Relaxed structures: Sb2Se2Te

In Sb2Se2Te, one Se atom in 14 (6-fold site) was replaced by P, S or As. All runs used one cell of 35 atoms, in which the atoms and the lattice relaxed.

Sb2Se2Te (R3m), relaxed in r2SCAN+D3(BJ)-ATM (our DFT code):
{"group": "R3m", "cell": {"a": 4.117, "c": 29.72}, "sites": [["Sb", "3a", 0, 0, 0.789], ["Sb", "3a", 0, 0, 0.9989], ["Se", "3a", 0, 0, 0.1728], ["Se", "3a", 0, 0, 0.3947], ["Te", "3a", 0, 0, 0.6063]]}

Sb2Se2Te (R3m), relaxed in optB88-vdW (CP2K):
{"group": "R3m", "cell": {"a": 4.218, "c": 29.605}, "sites": [["Sb", "3a", 0, 0, 0.0026], ["Sb", "3a", 0, 0, 0.2097], ["Se", "3a", 0, 0, 0.6051], ["Se", "3a", 0, 0, 0.8244], ["Te", "3a", 0, 0, 0.3965]]}

P substituting for Se (6-fold site) in Sb2Se2Te (R3m), 1 in 14, relaxed in r2SCAN+D3(BJ) (our DFT code):
{"group": "R3", "cell": {"a": 10.824, "c": 29.5}, "sites": [["P", "3a", 0, 0, 0.3178], ["Sb", "3a", 0, 0, 0.7178], ["Sb", "3a", 0, 0, 0.9204], ["Sb", "9b", 0.0464, 0.2337, 0.3796], ["Sb", "9b", 0.0492, 0.2421, 0.5898], ["Sb", "9b", 0.1421, 0.7144, 0.7166], ["Sb", "9b", 0.1517, 0.7117, 0.9301], ["Se", "3a", 0, 0, 0.5391], ["Se", "9b", 0.0481, 0.2411, 0.9866], ["Se", "9b", 0.0481, 0.2363, 0.2084], ["Se", "9b", 0.1408, 0.7152, 0.3203], ["Se", "9b", 0.1503, 0.7203, 0.5391], ["Te", "3a", 0, 0, 0.1099], ["Te", "9b", 0.0462, 0.2393, 0.7753], ["Te", "9b", 0.144, 0.7141, 0.1084]]}

P substituting for Se (6-fold site) in Sb2Se2Te (R3m), 1 in 14, relaxed in rVV10 (our DFT code):
{"group": "R3", "cell": {"a": 11.095, "c": 29.336}, "sites": [["P", "3a", 0, 0, 0.6829], ["Sb", "3a", 0, 0, 0.0806], ["Sb", "3a", 0, 0, 0.2811], ["Sb", "9b", 0.045, 0.8191, 0.7385], ["Sb", "9b", 0.0483, 0.8092, 0.9484], ["Sb", "9b", 0.1414, 0.4247, 0.0781], ["Sb", "9b", 0.1457, 0.4327, 0.2848], ["Se", "3a", 0, 0, 0.4634], ["Se", "9b", 0.0479, 0.8081, 0.3467], ["Se", "9b", 0.0516, 0.8148, 0.1302], ["Se", "9b", 0.1408, 0.4262, 0.6803], ["Se", "9b", 0.1446, 0.4304, 0.4615], ["Te", "3a", 0, 0, 0.8874], ["Te", "9b", 0.0474, 0.8102, 0.5553], ["Te", "9b", 0.1403, 0.4276, 0.8885]]}

P substituting for Se (6-fold site) in Sb2Se2Te (R3m), 1 in 14, relaxed in r2SCAN+D3(BJ)-ATM (our DFT code):
{"group": "R3", "cell": {"a": 10.841, "c": 29.643}, "sites": [["P", "3a", 0, 0, 0.4605], ["Sb", "3a", 0, 0, 0.0634], ["Sb", "3a", 0, 0, 0.8602], ["Sb", "9b", 0.0464, 0.2339, 0.5223], ["Sb", "9b", 0.0492, 0.2422, 0.733], ["Sb", "9b", 0.142, 0.7142, 0.8592], ["Sb", "9b", 0.1519, 0.7116, 0.0733], ["Se", "3a", 0, 0, 0.6827], ["Se", "9b", 0.0479, 0.2361, 0.3519], ["Se", "9b", 0.0482, 0.2415, 0.1296], ["Se", "9b", 0.1407, 0.715, 0.4632], ["Se", "9b", 0.1511, 0.7209, 0.6826], ["Te", "3a", 0, 0, 0.2521], ["Te", "9b", 0.0463, 0.2392, 0.9175], ["Te", "9b", 0.1439, 0.7142, 0.2506]]}

P substituting for Se (6-fold site) in Sb2Se2Te (R3m), 1 in 14, relaxed in optB88-vdW (CP2K):
{"group": "R3", "cell": {"a": 11.108, "c": 29.565}, "sites": [["P", "3a", 0, 0, 0.3171], ["Sb", "3a", 0, 0, 0.7184], ["Sb", "3a", 0, 0, 0.9199], ["Sb", "9b", 0.0462, 0.234, 0.3813], ["Sb", "9b", 0.0497, 0.2419, 0.5891], ["Sb", "9b", 0.1424, 0.7149, 0.7177], ["Sb", "9b", 0.1521, 0.7119, 0.9285], ["Se", "3a", 0, 0, 0.5374], ["Se", "9b", 0.0475, 0.2359, 0.2061], ["Se", "9b", 0.0481, 0.2408, 0.9865], ["Se", "9b", 0.1414, 0.7144, 0.32], ["Se", "9b", 0.1491, 0.719, 0.5373], ["Te", "3a", 0, 0, 0.1117], ["Te", "9b", 0.0461, 0.239, 0.7774], ["Te", "9b", 0.1436, 0.7142, 0.1105]]}

S substituting for Se (6-fold site) in Sb2Se2Te (R3m), 1 in 14, relaxed in r2SCAN+D3(BJ) (our DFT code):
{"group": "R3", "cell": {"a": 10.865, "c": 29.504}, "sites": [["S", "3a", 0, 0, 0.0324], ["Sb", "3a", 0, 0, 0.4292], ["Sb", "3a", 0, 0, 0.6391], ["Sb", "9b", 0.0469, 0.2356, 0.0956], ["Sb", "9b", 0.049, 0.2387, 0.3059], ["Sb", "9b", 0.1431, 0.7145, 0.4301], ["Sb", "9b", 0.1468, 0.7141, 0.6407], ["Se", "3a", 0, 0, 0.2549], ["Se", "9b", 0.0471, 0.2382, 0.7007], ["Se", "9b", 0.0473, 0.2374, 0.9221], ["Se", "9b", 0.1392, 0.7104, 0.2557], ["Se", "9b", 0.1434, 0.7146, 0.034], ["Te", "3a", 0, 0, 0.8233], ["Te", "9b", 0.044, 0.2381, 0.4888], ["Te", "9b", 0.1429, 0.7139, 0.8229]]}

S substituting for Se (6-fold site) in Sb2Se2Te (R3m), 1 in 14, relaxed in rVV10 (our DFT code):
{"group": "R3", "cell": {"a": 11.128, "c": 29.308}, "sites": [["S", "3a", 0, 0, 0.3183], ["Sb", "3a", 0, 0, 0.7171], ["Sb", "3a", 0, 0, 0.9232], ["Sb", "9b", 0.0468, 0.2353, 0.383], ["Sb", "9b", 0.049, 0.2386, 0.59], ["Sb", "9b", 0.1433, 0.7149, 0.7178], ["Sb", "9b", 0.1465, 0.7139, 0.9248], ["Se", "3a", 0, 0, 0.5375], ["Se", "9b", 0.0473, 0.2381, 0.9862], ["Se", "9b", 0.0474, 0.2376, 0.2047], ["Se", "9b", 0.1388, 0.7102, 0.5383], ["Se", "9b", 0.1434, 0.7146, 0.3194], ["Te", "3a", 0, 0, 0.1121], ["Te", "9b", 0.0439, 0.2381, 0.7777], ["Te", "9b", 0.143, 0.7139, 0.1115]]}

S substituting for Se (6-fold site) in Sb2Se2Te (R3m), 1 in 14, relaxed in r2SCAN+D3(BJ)-ATM (our DFT code):
{"group": "R3", "cell": {"a": 10.876, "c": 29.664}, "sites": [["S", "3a", 0, 0, 0.9679], ["Sb", "3a", 0, 0, 0.3608], ["Sb", "3a", 0, 0, 0.5712], ["Sb", "9b", 0.0474, 0.8139, 0.0257], ["Sb", "9b", 0.0479, 0.8098, 0.2368], ["Sb", "9b", 0.1438, 0.4279, 0.3606], ["Sb", "9b", 0.1443, 0.4308, 0.5712], ["Se", "3a", 0, 0, 0.7446], ["Se", "9b", 0.044, 0.8061, 0.4105], ["Se", "9b", 0.0479, 0.8102, 0.6326], ["Se", "9b", 0.1422, 0.4284, 0.9659], ["Se", "9b", 0.1433, 0.4295, 0.744], ["Te", "3a", 0, 0, 0.1773], ["Te", "9b", 0.0473, 0.8095, 0.8443], ["Te", "9b", 0.1392, 0.4286, 0.1785]]}

S substituting for Se (6-fold site) in Sb2Se2Te (R3m), 1 in 14, relaxed in optB88-vdW (CP2K):
{"group": "R3", "cell": {"a": 11.139, "c": 29.558}, "sites": [["S", "3a", 0, 0, 0.4614], ["Sb", "3a", 0, 0, 0.0666], ["Sb", "3a", 0, 0, 0.8593], ["Sb", "9b", 0.0467, 0.2352, 0.5253], ["Sb", "9b", 0.0491, 0.2386, 0.7334], ["Sb", "9b", 0.1434, 0.7149, 0.86], ["Sb", "9b", 0.1464, 0.7139, 0.0681], ["Se", "3a", 0, 0, 0.6813], ["Se", "9b", 0.0472, 0.238, 0.129], ["Se", "9b", 0.0474, 0.2373, 0.3485], ["Se", "9b", 0.1388, 0.7103, 0.682], ["Se", "9b", 0.1435, 0.7144, 0.4623], ["Te", "3a", 0, 0, 0.254], ["Te", "9b", 0.044, 0.2382, 0.9196], ["Te", "9b", 0.1431, 0.7139, 0.2535]]}

As substituting for Se (6-fold site) in Sb2Se2Te (R3m), 1 in 14, relaxed in r2SCAN+D3(BJ) (our DFT code):
{"group": "R3", "cell": {"a": 10.843, "c": 29.505}, "sites": [["As", "3a", 0, 0, 0.9666], ["Sb", "3a", 0, 0, 0.3645], ["Sb", "3a", 0, 0, 0.5672], ["Sb", "9b", 0.0459, 0.8143, 0.024], ["Sb", "9b", 0.0474, 0.8085, 0.2359], ["Sb", "9b", 0.1403, 0.4256, 0.3621], ["Sb", "9b", 0.145, 0.4314, 0.5721], ["Se", "3a", 0, 0, 0.7461], ["Se", "9b", 0.048, 0.8076, 0.6324], ["Se", "9b", 0.0547, 0.8183, 0.4132], ["Se", "9b", 0.1411, 0.426, 0.966], ["Se", "9b", 0.1446, 0.4297, 0.7443], ["Te", "3a", 0, 0, 0.1762], ["Te", "9b", 0.0477, 0.8108, 0.844], ["Te", "9b", 0.1431, 0.4274, 0.1764]]}

As substituting for Se (6-fold site) in Sb2Se2Te (R3m), 1 in 14, relaxed in rVV10 (our DFT code):
{"group": "R3", "cell": {"a": 11.118, "c": 29.329}, "sites": [["As", "3a", 0, 0, 0.4619], ["Sb", "3a", 0, 0, 0.0634], ["Sb", "3a", 0, 0, 0.8623], ["Sb", "9b", 0.0468, 0.2351, 0.5253], ["Sb", "9b", 0.0487, 0.2406, 0.732], ["Sb", "9b", 0.1422, 0.7145, 0.8611], ["Sb", "9b", 0.1481, 0.7129, 0.069], ["Se", "3a", 0, 0, 0.6798], ["Se", "9b", 0.0477, 0.2368, 0.3476], ["Se", "9b", 0.0482, 0.24, 0.129], ["Se", "9b", 0.1413, 0.714, 0.4624], ["Se", "9b", 0.1495, 0.7195, 0.6793], ["Te", "3a", 0, 0, 0.2552], ["Te", "9b", 0.0487, 0.2388, 0.9217], ["Te", "9b", 0.1438, 0.7144, 0.2543]]}

As substituting for Se (6-fold site) in Sb2Se2Te (R3m), 1 in 14, relaxed in r2SCAN+D3(BJ)-ATM (our DFT code):
{"group": "R3", "cell": {"a": 10.86, "c": 29.647}, "sites": [["As", "3a", 0, 0, 0.0333], ["Sb", "3a", 0, 0, 0.4323], ["Sb", "3a", 0, 0, 0.6357], ["Sb", "9b", 0.0469, 0.2356, 0.0944], ["Sb", "9b", 0.0481, 0.2412, 0.3048], ["Sb", "9b", 0.1418, 0.714, 0.4304], ["Sb", "9b", 0.1478, 0.7124, 0.643], ["Se", "3a", 0, 0, 0.2545], ["Se", "9b", 0.0481, 0.2368, 0.923], ["Se", "9b", 0.0484, 0.2409, 0.7008], ["Se", "9b", 0.1406, 0.7145, 0.0343], ["Se", "9b", 0.1526, 0.7223, 0.2539], ["Te", "3a", 0, 0, 0.8232], ["Te", "9b", 0.0492, 0.2392, 0.4896], ["Te", "9b", 0.144, 0.7144, 0.8221]]}

As substituting for Se (6-fold site) in Sb2Se2Te (R3m), 1 in 14, relaxed in optB88-vdW (CP2K):
{"group": "R3", "cell": {"a": 11.132, "c": 29.549}, "sites": [["As", "3a", 0, 0, 0.4618], ["Sb", "3a", 0, 0, 0.0639], ["Sb", "3a", 0, 0, 0.8618], ["Sb", "9b", 0.0467, 0.235, 0.5247], ["Sb", "9b", 0.0486, 0.2406, 0.7325], ["Sb", "9b", 0.1421, 0.7146, 0.8605], ["Sb", "9b", 0.1481, 0.713, 0.0695], ["Se", "3a", 0, 0, 0.6806], ["Se", "9b", 0.0476, 0.2366, 0.3485], ["Se", "9b", 0.0483, 0.2403, 0.1291], ["Se", "9b", 0.1413, 0.7139, 0.4625], ["Se", "9b", 0.1498, 0.7197, 0.6802], ["Te", "3a", 0, 0, 0.2544], ["Te", "9b", 0.0486, 0.2387, 0.9209], ["Te", "9b", 0.1439, 0.7145, 0.2535]]}
